Relaxed structures from a DFT study of Cr on Si's site in Si3N4 (P31c)

They can include metastable forms and reference structures, such as a clean host or a free molecule. Learned potentials proposed many of the starting structures, and made any amorphous part.

A periodic cell (CrN48Si35, charge -4, atomic moments summing to 3.1 μB), relaxed in r2SCAN:
84
Lattice="3.8763 -6.7139 5.6197 -7.7525 0 5.6197 -3.8763 -6.7139 -5.6197" pbc="T T T"
N -3.875 -6.711 -3.995
N -2.697 -8.877 -2.633
N -6.322 -6.7 -2.599
N -2.607 -4.582 -2.645
N -1.599 -11.124 -1.318
N -5.115 -9.327 -1.332
N -8.782 -6.403 -1.3
N -5.559 -4.415 -1.266
N -1.164 -2.599 -1.298
Si -3.591 -8.502 -1.159
N -3.891 -6.8 -1.17
N -0.926 -6.369 -1.23
Si -5.465 -6.145 -1.169
Si -2.435 -6.096 -0.417
Si -1.382 -9.984 -0.001
Si -6.205 -9.598 -0.026
Si -8.006 -7.257 -0.009
Si -0.152 -7.305 0.04
Si -5.236 -3.231 -0.038
Si -2.328 -2.903 -0.049
N -2.772 -9.1 0.14
N -6.393 -6.729 0.176
N -2.741 -4.519 0.26
N -1.155 -10.836 1.518
N -5.624 -9.009 1.513
Cr -2.426 -7.528 1.518
N -8.809 -7.003 1.525
N -5.047 -3.922 1.544
N -1.689 -2.309 1.495
Si -10.331 -7.832 1.645
Si -5.593 -7.251 1.629
Si -1.613 -0.573 1.638
Si 0.349 -11.701 1.673
N -0.476 -7.334 1.682
N -4.135 -6.517 1.692
Si -3.647 -4.944 1.685
N -3.862 -11.184 2.491
N -0.008 -4.495 2.501
N -7.752 -4.423 2.465
Si -4.072 -12.859 2.806
Si -2.28 -10.477 2.805
Si -5.196 -10.121 2.784
Si -0.133 -6.216 2.827
Si -8.049 -6.089 2.829
Si -6.202 -3.772 2.792
Si 1.575 -3.846 2.811
Si -9.166 -3.453 2.789
Si -1.372 -3.447 2.779
N -6.481 -11.306 2.995
N -6.422 -6.691 3.021
N -6.535 -2.091 3.044
N -2.637 -8.879 3.11
N 1.552 -6.623 3.051
N -2.683 -4.526 3.055
N -5.045 -9.316 4.324
N -5.574 -4.391 4.31
Si -6.42 -12.28 4.434
Si -3.54 -8.414 4.415
N -3.854 -6.702 4.438
N -0.971 -6.334 4.375
Si -5.492 -6.145 4.378
Si -2.543 -5.593 4.405
Si -7.45 -1.694 4.448
Si 2.316 -6.106 4.467
N -7.753 -8.987 5.234
N -0.002 -8.902 5.268
N -3.913 -2.235 5.297
Si -6.191 -9.596 5.6
Si -0.195 -7.228 5.618
Si -5.246 -3.283 5.603
N -6.525 -11.291 5.809
N -2.644 -8.797 5.848
N -6.23 -6.754 5.772
N 1.451 -6.712 5.835
N -2.677 -4.574 5.812
N -6.519 -2.121 5.83
N -5.531 -9.008 7.118
N -5.036 -4.095 7.133
Si -5.503 -7.283 7.24
N -1.003 -7.014 7.155
Si -3.551 -5.005 7.241
Si -2.549 -7.82 7.258
N -3.849 -6.696 7.267
N -3.829 -6.709 10.094

A periodic cell (CrN48Si35, charge -3, atomic moments summing to 3.7 μB), relaxed in r2SCAN:
84
Lattice="3.8763 -6.7139 5.6197 -7.7525 0 5.6197 -3.8763 -6.7139 -5.6197" pbc="T T T"
N -3.878 -6.724 -3.977
N -2.681 -8.862 -2.618
N -6.338 -6.703 -2.591
N -2.613 -4.661 -2.551
N -1.592 -11.131 -1.3
N -5.106 -9.295 -1.315
N -8.797 -6.419 -1.295
N -1.001 -6.406 -1.25
N -1.172 -2.616 -1.278
N -3.899 -6.761 -1.184
N -5.547 -4.434 -1.25
Si -3.568 -8.473 -1.149
Si -5.509 -6.158 -1.148
Si -2.555 -5.673 -1.053
Si -1.38 -9.982 0.012
Si -6.205 -9.611 -0.022
Si -8.023 -7.289 -0.017
Si -0.149 -7.292 0.01
Si -5.251 -3.229 -0.028
Si -2.334 -2.871 -0.011
N -2.74 -9.062 0.136
N -6.415 -6.757 0.184
N -2.702 -4.531 0.223
N -1.136 -10.83 1.546
N -5.635 -9.033 1.524
N -8.815 -7.021 1.522
N -5.032 -3.925 1.545
N -1.688 -2.304 1.514
Si -10.332 -7.856 1.64
Cr -2.516 -7.548 1.569
Si -5.601 -7.281 1.63
N -0.599 -7.132 1.581
Si -1.63 -0.574 1.649
Si 0.323 -11.735 1.67
N -4.182 -6.499 1.656
Si -3.625 -4.968 1.65
N -3.866 -11.19 2.501
N -7.76 -4.473 2.492
N 0.007 -4.458 2.536
Si -4.09 -12.865 2.808
Si -2.285 -10.495 2.831
Si -5.21 -10.137 2.799
Si -8.011 -6.165 2.824
Si -0.145 -6.175 2.816
Si -6.191 -3.795 2.793
Si 1.589 -3.831 2.831
Si -9.129 -3.463 2.822
Si -1.366 -3.434 2.805
N -6.492 -11.32 3.014
N -6.419 -6.753 3.047
N -2.672 -4.529 3.034
N -6.56 -2.119 3.047
N 1.52 -6.651 3.054
N -2.595 -8.905 3.165
N -5.047 -9.336 4.343
N -5.581 -4.418 4.313
Si -3.539 -8.433 4.431
N -3.849 -6.721 4.434
N -0.972 -6.339 4.364
Si -5.475 -6.167 4.383
Si -2.545 -5.604 4.387
Si -6.43 -12.294 4.452
Si 2.298 -6.117 4.467
Si -7.452 -1.705 4.458
N -7.75 -8.985 5.259
N -0.011 -8.906 5.273
N -3.919 -2.26 5.291
Si -6.193 -9.606 5.615
Si -0.21 -7.226 5.616
Si -5.249 -3.308 5.606
N -6.225 -6.785 5.77
N 1.442 -6.721 5.842
N -2.683 -4.59 5.807
N -6.525 -2.141 5.833
N -6.515 -11.309 5.857
N -2.666 -8.818 5.875
N -5.037 -4.105 7.143
N -5.581 -9.044 7.167
N -1.018 -7.02 7.157
Si -3.554 -5.018 7.245
Si -2.557 -7.832 7.271
Si -5.511 -7.296 7.254
N -3.862 -6.714 7.278
N -3.843 -6.722 10.109

A periodic cell (CrN48Si35, charge -1, atomic moments summing to 2.5 μB), relaxed in r2SCAN:
84
Lattice="3.8763 -6.7139 5.6197 -7.7525 0 5.6197 -3.8763 -6.7139 -5.6197" pbc="T T T"
N -3.885 -6.715 -3.981
N -2.671 -8.848 -2.635
N -6.331 -6.697 -2.594
N -2.636 -4.61 -2.587
N -1.64 -11.13 -1.305
N -5.055 -9.316 -1.295
N -8.787 -6.414 -1.287
N -1.034 -6.404 -1.281
N -5.555 -4.427 -1.254
N -1.17 -2.623 -1.273
Si -3.552 -8.43 -1.192
N -3.879 -6.728 -1.17
Si -5.505 -6.154 -1.157
Si -2.57 -5.603 -1.151
Si -1.344 -9.991 -0.019
Si -6.18 -9.602 -0.006
Si -7.989 -7.272 -0.011
Si -0.179 -7.269 -0.033
Si -5.245 -3.26 -0.003
Si -2.323 -2.895 -0.001
N -2.611 -8.896 0.1
N -6.361 -6.743 0.209
N -2.689 -4.575 0.222
N -1.163 -10.806 1.537
N -5.588 -9.026 1.535
N -8.797 -7.01 1.517
N -0.87 -6.961 1.485
N -5.043 -4.022 1.545
N -1.698 -2.314 1.525
Si 0.303 -11.726 1.646
Si -10.321 -7.834 1.623
Si -5.548 -7.281 1.65
Si -1.636 -0.58 1.638
Cr -2.515 -7.805 1.701
N -4.021 -6.611 1.702
Si -3.605 -4.991 1.656
N -3.879 -11.195 2.5
N -7.762 -4.471 2.496
N 0.014 -4.454 2.513
Si -4.095 -12.877 2.807
Si -2.303 -10.546 2.837
Si -5.223 -10.146 2.813
Si -7.998 -6.16 2.809
Si -0.177 -6.145 2.799
Si -6.193 -3.81 2.808
Si 1.59 -3.815 2.806
Si -9.116 -3.444 2.815
Si -1.353 -3.438 2.807
N -6.503 -11.315 3.023
N -6.382 -6.716 3.043
N 1.456 -6.685 3.024
N -2.631 -4.59 3.025
N -6.551 -2.128 3.045
N -2.676 -8.924 3.182
N -1.005 -6.389 4.33
N -5.567 -4.406 4.328
Si -6.435 -12.304 4.449
N -5.058 -9.342 4.357
Si -5.491 -6.145 4.422
Si 2.265 -6.135 4.446
Si -2.552 -5.599 4.434
Si -3.586 -8.432 4.506
N -3.864 -6.721 4.471
Si -7.45 -1.706 4.457
N -7.737 -8.962 5.288
N -0.011 -8.943 5.291
N -3.885 -2.245 5.299
Si -6.188 -9.613 5.628
Si -0.217 -7.256 5.607
Si -5.229 -3.283 5.607
N -6.539 -11.304 5.845
N -6.279 -6.754 5.805
N 1.427 -6.731 5.83
N -2.66 -4.581 5.826
N -6.51 -2.123 5.827
N -2.652 -8.833 5.887
N -1.019 -7.022 7.148
N -5.027 -4.094 7.14
N -5.573 -9.031 7.161
Si -5.496 -7.292 7.25
Si -2.552 -7.832 7.283
N -3.864 -6.711 7.277
Si -3.553 -5.011 7.253
N -3.866 -6.72 10.085

A periodic cell (CrN48Si35, charge +1, atomic moments summing to 0.9 μB), relaxed in r2SCAN:
84
Lattice="3.8763 -6.7139 5.6197 -7.7525 0 5.6197 -3.8763 -6.7139 -5.6197" pbc="T T T"
N -3.88 -6.715 -3.961
N -2.662 -8.844 -2.6
N -6.333 -6.671 -2.595
N -2.633 -4.595 -2.589
N -1.687 -11.121 -1.286
N -5.037 -9.33 -1.276
N -8.786 -6.4 -1.283
N -1.039 -6.406 -1.28
N -5.568 -4.4 -1.267
N -1.166 -2.615 -1.277
Si -3.581 -8.396 -1.212
Si -5.52 -6.131 -1.161
Si -2.564 -5.579 -1.164
N -3.886 -6.702 -1.141
Si -1.325 -10.023 -0.007
Si -6.192 -9.605 -0.006
Si -7.992 -7.265 -0.01
Si -0.199 -7.263 -0.035
Si -5.232 -3.265 0.001
Si -2.309 -2.88 -0.002
N -2.624 -8.834 0.182
N -6.347 -6.737 0.216
N -2.672 -4.572 0.223
N -1.161 -10.813 1.536
N -5.577 -9.034 1.531
N -8.787 -7.011 1.525
N -0.977 -6.997 1.52
N -5.043 -4.08 1.535
N -1.698 -2.309 1.535
Si 0.317 -11.731 1.648
Si -10.312 -7.831 1.632
Si -5.569 -7.311 1.645
N -3.919 -6.704 1.646
Si -3.567 -4.97 1.648
Si -1.636 -0.574 1.644
Cr -2.555 -7.837 1.651
N -3.887 -11.177 2.488
N -7.759 -4.467 2.493
N 0.001 -4.465 2.498
Si -4.105 -12.87 2.807
Si -2.305 -10.577 2.813
Si -5.247 -10.159 2.811
Si -7.992 -6.149 2.803
Si -0.197 -6.143 2.833
Si -6.191 -3.813 2.811
Si 1.578 -3.819 2.803
Si -9.109 -3.432 2.811
Si -1.352 -3.435 2.805
N -6.519 -11.313 3.029
N -6.351 -6.693 3.035
N 1.429 -6.693 3.028
N -2.628 -4.599 3.03
N -6.549 -2.13 3.034
N -2.647 -8.872 3.084
N -5.045 -9.33 4.338
N -1.029 -6.409 4.34
N -5.568 -4.395 4.335
N -3.881 -6.709 4.426
Si -5.512 -6.122 4.445
Si -6.443 -12.305 4.452
Si -3.586 -8.41 4.498
Si 2.25 -6.143 4.455
Si -2.557 -5.588 4.454
Si -7.444 -1.702 4.456
N -7.76 -8.952 5.295
N -0.007 -8.948 5.303
N -3.882 -2.236 5.299
Si -6.185 -9.604 5.622
Si -0.222 -7.262 5.623
Si -5.232 -3.272 5.614
N -6.561 -11.287 5.835
N -6.319 -6.738 5.828
N 1.419 -6.733 5.838
N -2.67 -4.577 5.836
N -6.51 -2.115 5.837
N -2.635 -8.824 5.855
N -5.573 -9.024 7.149
N -5.038 -4.093 7.145
N -1.029 -7.013 7.152
Si -2.557 -7.827 7.276
Si -5.505 -7.292 7.259
N -3.877 -6.711 7.255
Si -3.568 -5.01 7.259
N -3.877 -6.715 10.08

A periodic cell (CrN48Si35, charge -2, atomic moments summing to 3.3 μB), relaxed in r2SCAN:
84
Lattice="3.8763 -6.7139 5.6197 -7.7525 0 5.6197 -3.8763 -6.7139 -5.6197" pbc="T T T"
N -3.856 -6.768 -3.984
N -2.693 -8.894 -2.602
N -6.353 -6.743 -2.565
N -2.598 -4.626 -2.586
N -5.032 -9.355 -1.275
N -8.792 -6.421 -1.254
N -1.027 -6.383 -1.259
N -1.151 -2.665 -1.269
Si -3.555 -8.412 -1.154
N -3.9 -6.692 -1.199
Si -5.523 -6.138 -1.156
Si -2.565 -5.599 -1.159
N -5.658 -4.412 -1.172
Cr -1.348 -10.093 -0.024
Si -6.169 -9.618 0.006
Si -7.971 -7.28 0.012
Si -0.219 -7.28 0.001
Si -5.245 -3.278 0.036
Si -2.308 -2.909 0.01
N -2.732 -8.692 0.247
N -6.329 -6.758 0.238
N -2.682 -4.592 0.234
N -1.043 -7.018 1.537
N -1.687 -2.335 1.539
N -5.59 -9.045 1.556
Si -10.309 -7.883 1.648
Si -2.573 -7.837 1.648
N -8.772 -7.061 1.55
N -5.024 -4.079 1.564
Si 0.288 -11.763 1.68
Si -5.509 -7.307 1.666
N -3.902 -6.693 1.708
Si -3.567 -5.016 1.668
Si -1.624 -0.584 1.653
N -1.183 -11.018 1.767
N -3.886 -11.204 2.528
N -7.741 -4.499 2.488
N -0.006 -4.522 2.477
Si -4.103 -12.885 2.834
Si -5.232 -10.178 2.828
Si -7.981 -6.185 2.83
Si -0.219 -6.212 2.812
Si 1.58 -3.873 2.781
Si -6.181 -3.841 2.813
Si -9.099 -3.467 2.797
Si -1.33 -3.466 2.816
Si -2.306 -10.556 2.869
N -6.506 -11.344 3.036
N 1.356 -6.887 3.037
N -6.332 -6.7 3.048
N -2.63 -4.607 3.048
N -6.543 -2.157 3.031
N -2.662 -8.852 3.054
N 2.283 -4.62 4.085
N -5.552 -4.409 4.329
N -5.003 -9.373 4.355
N -1.029 -6.421 4.36
Si 2.244 -6.236 4.39
Si -6.47 -12.324 4.474
Si -3.56 -8.431 4.465
N -3.877 -6.725 4.484
Si -5.508 -6.143 4.474
Si -2.557 -5.604 4.468
Si -7.431 -1.747 4.462
N -7.639 -8.849 5.165
N -0.009 -8.972 5.325
N -3.862 -2.245 5.285
Si -6.206 -9.611 5.601
Si -0.219 -7.28 5.633
Si -5.205 -3.283 5.594
N 1.43 -6.779 5.833
N -6.489 -2.148 5.831
N -6.559 -11.309 5.858
N -2.632 -8.817 5.863
N -6.329 -6.671 5.877
N -2.665 -4.592 5.853
N -5.533 -9.063 7.131
N -5.027 -4.085 7.103
N -1.03 -7.029 7.17
Si -2.57 -7.833 7.282
Si -5.527 -7.332 7.256
N -3.895 -6.722 7.291
Si -3.584 -5.016 7.283
N -3.865 -6.786 10.083

A periodic cell (CrN48Si35, charge -3, atomic moments summing to 3.7 μB), relaxed in r2SCAN:
84
Lattice="3.8763 -6.7139 5.6197 -7.7525 0 5.6197 -3.8763 -6.7139 -5.6197" pbc="T T T"
N -3.779 -6.761 -4.039
N -2.661 -8.847 -2.624
N -6.369 -6.774 -2.556
N -2.594 -4.557 -2.625
N -1.636 -11.21 -1.426
N -5.021 -9.304 -1.316
N -3.888 -6.631 -1.253
N -8.78 -6.421 -1.295
N -1.011 -6.338 -1.301
N -1.134 -2.611 -1.302
Si -3.544 -8.358 -1.197
Si -5.514 -6.089 -1.2
Si -2.551 -5.543 -1.202
N -5.658 -4.362 -1.216
Si -6.136 -9.581 -0.027
Si -7.941 -7.254 -0.024
Si -0.197 -7.256 -0.041
Si -5.236 -3.244 -0.005
Si -2.288 -2.839 -0.012
N -2.745 -8.636 0.192
N -6.305 -6.717 0.206
N -2.659 -4.536 0.198
Cr -1.293 -10.065 0.318
N -5.569 -9.008 1.528
N -8.727 -7.043 1.521
N -1.02 -6.957 1.495
N -5.008 -4.042 1.529
N -1.664 -2.262 1.506
Si 0.326 -11.742 1.619
Si -10.263 -7.869 1.616
Si -2.536 -7.818 1.599
Si -5.474 -7.267 1.628
Si -3.542 -4.976 1.628
Si -1.584 -0.455 1.626
N -3.868 -6.653 1.674
N -1.296 -11.43 1.798
N 0.019 -4.458 2.449
N -3.893 -11.183 2.508
N -7.722 -4.457 2.465
Si -4.086 -12.872 2.804
Si -2.298 -10.537 2.782
Si -5.217 -10.139 2.81
Si -7.953 -6.149 2.795
Si -0.196 -6.147 2.768
Si -6.161 -3.799 2.785
Si 1.61 -3.822 2.82
Si -9.081 -3.414 2.765
Si -1.313 -3.401 2.771
N -6.494 -11.304 3.013
N -2.654 -8.819 3.017
N 1.396 -6.786 2.999
N -6.302 -6.655 3.011
N -2.609 -4.557 3.009
N -6.528 -2.114 3.001
N -4.985 -9.334 4.33
N -1.008 -6.377 4.318
N -5.522 -4.37 4.301
Si -6.435 -12.291 4.445
Si -3.546 -8.397 4.431
Si -5.484 -6.104 4.441
Si 2.253 -6.131 4.381
Si -2.534 -5.561 4.426
Si -7.417 -1.69 4.435
N -3.853 -6.684 4.452
N -7.605 -8.813 5.123
N -0.003 -8.936 5.286
N -3.835 -2.221 5.268
Si -6.201 -9.579 5.583
Si -0.198 -7.244 5.591
Si -5.181 -3.256 5.581
N -6.434 -11.301 5.838
N -2.617 -8.78 5.83
N 1.445 -6.766 5.781
N -6.308 -6.614 5.844
N -2.644 -4.555 5.82
N -6.46 -2.118 5.791
N -5.504 -9.004 7.105
N -1.017 -6.994 7.125
N -5.007 -4.048 7.107
Si -2.552 -7.796 7.245
Si -5.505 -7.275 7.223
N -3.869 -6.678 7.253
Si -3.558 -4.976 7.254
N -3.856 -6.723 10.046

A periodic cell (CrN96Si71, charge +2), relaxed in r2SCAN:
168
Lattice="0 13.4278 0 11.6288 6.7139 0 -3.8763 6.7139 -11.2395" pbc="T T T"
Si -2.262 10.532 -11.235
Cr 6.421 16.852 -11.225
Si 1.568 17.249 -11.238
Si 7.54 19.685 -11.233
N -2.736 8.87 -11.052
N 1.242 11.312 -11.024
N -2.446 13.427 -11.019
N 5.291 13.409 -11.019
N 1.21 15.563 -11.024
N -2.628 18.023 -11.025
N 5.141 18.004 -11.028
N 1.424 20.119 -11.023
N 5.085 22.274 -11.024
N 2.712 9.331 -9.711
N -1.704 11.117 -9.708
N 2.847 13.12 -9.706
N -1.16 16.045 -9.714
N 6.583 16.025 -9.678
N 2.211 17.827 -9.717
N -1.037 19.845 -9.715
N 6.729 19.836 -9.707
N 6.059 24.538 -9.712
Si 1.316 12.302 -9.598
Si 6.116 12.838 -9.593
Si -1.624 12.859 -9.592
N 0.002 13.426 -9.597
N 7.748 13.416 -9.601
Si 0.311 15.129 -9.602
Si 8.11 15.087 -9.592
Si -2.554 19.007 -9.6
Si 2.241 19.562 -9.599
N 3.883 20.138 -9.598
Si 4.187 21.855 -9.599
Si 5.203 19.051 -9.536
N -0.005 8.952 -8.752
N 3.862 15.662 -8.744
N 7.75 22.381 -8.749
Si -0.22 7.263 -8.437
Si 1.569 9.604 -8.432
Si -1.342 9.993 -8.422
Si 3.645 13.969 -8.426
Si -2.302 16.316 -8.438
Si 5.397 16.307 -8.368
Si 2.508 16.701 -8.43
Si 7.538 20.703 -8.413
Si 6.399 23.415 -8.431
N -2.629 8.831 -8.217
N 1.2 11.29 -8.216
N -2.456 13.448 -8.213
N 5.301 13.468 -8.219
N 1.238 15.543 -8.214
N -2.669 18.003 -8.214
N 5.087 18 -8.202
N 1.423 20.162 -8.216
N 5.122 22.252 -8.216
N -1.026 7.022 -6.906
N 2.185 9.029 -6.903
N -1.164 10.811 -6.897
N 6.591 10.809 -6.902
N 2.847 13.731 -6.896
N -1.689 15.743 -6.905
N 6.059 15.738 -6.88
N 2.716 17.521 -6.902
N 6.719 20.445 -6.899
Si 2.243 7.298 -6.789
Si 0.313 11.727 -6.787
Si 8.063 11.724 -6.792
N -0.002 13.428 -6.786
N 7.754 13.428 -6.789
Si -1.629 14.009 -6.789
Si 6.124 13.997 -6.781
Si 1.314 14.547 -6.79
Si 9.073 14.545 -6.782
Si 4.177 18.446 -6.768
N 3.874 20.144 -6.791
Si 5.191 21.269 -6.786
N 3.876 11.188 -5.934
N 0.003 17.908 -5.942
N 7.75 17.905 -5.933
Si -0.216 6.168 -5.63
Si 2.523 10.154 -5.624
Si 5.447 10.537 -5.624
Si 3.65 12.872 -5.618
Si -1.345 16.873 -5.64
Si 6.405 16.874 -5.605
Si 1.571 17.252 -5.623
Si 9.321 17.251 -5.621
Si 7.532 19.592 -5.622
N 1.424 6.694 -5.405
N 5.087 8.85 -5.402
N 1.245 11.313 -5.405
N 8.999 11.311 -5.408
N 5.296 13.4 -5.404
N 1.21 15.564 -5.408
N 8.955 15.564 -5.407
N 5.122 18.028 -5.4
N 9.174 20.125 -5.405
N -1.153 2.619 -4.104
N -1.026 6.411 -4.097
N 2.714 9.332 -4.093
N 6.069 11.109 -4.088
N 2.846 13.122 -4.086
N 6.59 16.047 -4.082
N 2.185 17.829 -4.093
N 9.94 17.825 -4.091
N 6.722 19.837 -4.091
Si 2.246 6.135 -3.982
N 3.874 6.715 -3.977
Si 4.185 8.416 -3.982
Si 1.316 12.304 -3.983
Si 9.073 12.319 -4.001
Si 6.12 12.845 -3.981
N -0.002 13.427 -3.976
N 7.75 13.428 -3.973
Si 0.319 15.123 -3.992
Si 8.062 15.132 -3.982
Si 5.189 19.022 -3.977
Si 10.001 19.556 -3.993
N 7.757 8.945 -3.108
N 0 8.952 -3.12
N 3.872 15.663 -3.12
Si 9.316 9.617 -2.873
Si 7.523 7.249 -2.81
Si -0.217 7.268 -2.826
Si 1.575 9.606 -2.817
Si 6.389 9.979 -2.818
Si 3.658 13.975 -2.815
Si 5.444 16.317 -2.809
Si 2.523 16.7 -2.825
Si 10.278 16.703 -2.814
N 1.419 6.728 -2.591
N 5.12 8.824 -2.594
N 1.211 11.292 -2.598
N 8.977 11.297 -2.605
N 5.3 13.444 -2.592
N 8.996 15.543 -2.598
N 1.231 15.551 -2.595
N 5.081 18.005 -2.595
N 9.168 20.148 -2.6
N 2.711 4.095 -1.284
N 6.722 7.017 -1.278
N 2.192 9.029 -1.285
N 9.944 9.005 -1.3
N 6.602 10.795 -1.276
N 2.848 13.743 -1.277
N 10.592 13.732 -1.287
N 6.066 15.74 -1.279
N 10.468 17.526 -1.281
Si 4.196 5.015 -1.172
N 3.876 6.711 -1.167
Si 9.997 7.212 -1.178
Si 2.255 7.301 -1.181
Si 5.191 7.835 -1.168
Si 0.321 11.71 -1.173
Si 8.037 11.734 -1.232
N 0.004 13.418 -1.167
N 7.756 13.422 -1.162
Si 6.112 14.011 -1.168
Si 1.314 14.541 -1.19
Si 9.062 14.563 -1.176
N 0.013 4.526 -0.302
N 3.88 11.193 -0.312
N 7.752 17.903 -0.316
Si 7.518 6.157 0
Si 2.53 10.151 -0.006
Si 3.654 12.88 -0.002
Si 6.399 16.869 -0.003
Si 9.322 17.249 -0.007

A periodic cell (CrN96Si71, atomic moments summing to 1.8 μB), relaxed in r2SCAN:
168
Lattice="0 13.4278 0 11.6288 6.7139 0 -3.8763 6.7139 -11.2395" pbc="T T T"
Si 7.534 19.657 -11.232
N -2.789 8.89 -11.058
N 1.251 11.312 -11.022
N 5.301 13.391 -11.037
N -2.443 13.463 -11.006
N 1.207 15.563 -11.027
N -2.624 18.021 -11.027
N 5.14 18.042 -11.024
N 1.426 20.12 -11.023
N 5.079 22.274 -11.027
N 2.721 9.333 -9.707
N -1.683 11.119 -9.712
N 2.851 13.121 -9.712
N -1.154 16.053 -9.714
N 2.185 17.827 -9.71
N -1.03 19.844 -9.713
N 6.73 19.848 -9.701
N 6.064 24.536 -9.714
Si 1.319 12.306 -9.599
Si 6.119 12.843 -9.606
Si -1.627 12.863 -9.598
N 0.005 13.43 -9.594
N 7.754 13.417 -9.603
Si 0.316 15.132 -9.601
Si 8.059 15.113 -9.568
N 6.596 16.014 -9.599
Si -2.556 19.014 -9.605
Si 5.201 19.01 -9.606
Si 2.252 19.561 -9.598
N 3.88 20.14 -9.59
Si 4.192 21.837 -9.599
N 0.007 8.952 -8.751
N 3.865 15.665 -8.73
N 7.754 22.381 -8.745
Si -0.218 7.265 -8.432
Si 1.578 9.605 -8.433
Si -1.339 9.989 -8.434
Si 3.654 13.975 -8.431
Si -2.302 16.319 -8.441
Si 5.423 16.324 -8.391
Si 2.518 16.704 -8.43
Si 7.535 20.697 -8.425
Si 6.402 23.415 -8.433
N -2.603 8.815 -8.219
N 1.206 11.291 -8.215
N -2.453 13.447 -8.212
N 5.298 13.447 -8.217
N 1.241 15.544 -8.213
N -2.664 18.006 -8.219
N 5.081 18.013 -8.203
N 1.423 20.163 -8.214
N 5.124 22.255 -8.215
N -1.021 7.016 -6.899
N 2.184 9.028 -6.9
N -1.161 10.806 -6.904
N 6.592 10.809 -6.902
N 2.846 13.726 -6.9
N -1.687 15.74 -6.912
N 6.03 15.735 -6.864
N 2.712 17.527 -6.899
N 6.724 20.448 -6.9
Si 2.245 7.294 -6.788
Si 0.312 11.726 -6.79
Si 8.064 11.728 -6.798
N -0.001 13.426 -6.786
N 7.751 13.43 -6.795
Si -1.63 14.007 -6.791
Si 6.116 14.004 -6.786
Si 1.317 14.548 -6.793
Si 9.076 14.542 -6.789
Si 4.185 18.446 -6.785
N 3.874 20.146 -6.78
Si 5.192 21.264 -6.79
N 3.875 11.187 -5.936
N 0.004 17.904 -5.941
N 7.745 17.894 -5.934
Si -0.219 6.161 -5.62
Si 2.525 10.154 -5.624
Si 5.448 10.536 -5.623
Si 3.652 12.873 -5.62
Si -1.35 16.872 -5.644
Si 6.39 16.865 -5.609
Si 1.572 17.25 -5.622
Si 9.32 17.243 -5.63
Si 7.526 19.584 -5.628
N 1.422 6.692 -5.402
N 5.083 8.849 -5.405
N 1.245 11.314 -5.406
N 9.001 11.318 -5.418
N 5.297 13.395 -5.403
N 1.211 15.561 -5.41
N 8.957 15.557 -5.41
N 5.112 18.024 -5.399
N 9.171 20.109 -5.414
N -1.026 6.404 -4.088
N 2.717 9.33 -4.096
N 6.061 11.107 -4.089
N 2.845 13.121 -4.085
N -1.17 16.037 -4.128
N 6.595 16.046 -4.081
N 2.184 17.826 -4.086
N 9.95 17.81 -4.105
N 6.713 19.826 -4.102
Si 2.245 6.134 -3.977
N 3.873 6.711 -3.973
Si 4.189 8.412 -3.982
Si 1.313 12.305 -3.981
Si 9.068 12.3 -3.985
Si 6.12 12.841 -3.978
N -0.01 13.423 -3.978
N 7.75 13.422 -3.982
Si 0.302 15.127 -3.995
Si 8.064 15.123 -3.983
Si 5.187 19.015 -3.981
Si 9.992 19.541 -3.996
N 7.732 8.928 -3.165
N 0.005 8.949 -3.135
N 3.88 15.663 -3.13
Si 9.3 9.586 -2.866
Si 7.52 7.243 -2.824
Si -0.219 7.266 -2.815
Si 1.575 9.602 -2.821
Si 6.401 9.977 -2.817
Si 3.652 13.98 -2.809
Si 5.451 16.313 -2.808
Si 2.526 16.691 -2.82
Si 10.279 16.692 -2.821
N 1.424 6.734 -2.589
N 5.114 8.826 -2.594
N 1.211 11.288 -2.599
N 8.957 11.274 -2.613
N 5.293 13.443 -2.593
N 1.239 15.537 -2.609
N 8.995 15.54 -2.602
N 5.09 18.002 -2.595
N 9.143 20.089 -2.612
N 9.925 8.935 -1.401
N 2.742 4.071 -1.281
N 6.722 7.015 -1.283
N 2.196 9.034 -1.289
N 6.604 10.793 -1.283
N 2.842 13.756 -1.267
N 10.603 13.761 -1.281
N 6.064 15.735 -1.277
N 10.473 17.508 -1.284
Si 4.203 5.01 -1.172
N 3.878 6.709 -1.165
Si 9.988 7.232 -1.212
Si 2.254 7.303 -1.171
Si 5.193 7.835 -1.172
Si 0.319 11.707 -1.173
Si 8.089 11.707 -1.167
N 0 13.402 -1.177
N 7.755 13.418 -1.179
Si 6.127 13.998 -1.172
Si 1.291 14.548 -1.185
Si 9.06 14.551 -1.177
N 0.081 4.576 -0.357
N 3.882 11.196 -0.32
N 7.752 17.898 -0.317
Si 1.599 3.845 -0.009
Si 7.53 6.158 -0.007
Cr 10.417 10.068 -0.035
Si 2.536 10.156 -0.009
Si 5.455 10.537 -0.008
Si 3.658 12.883 -0.002
Si 6.404 16.861 -0.001
Si 9.324 17.246 -0.007
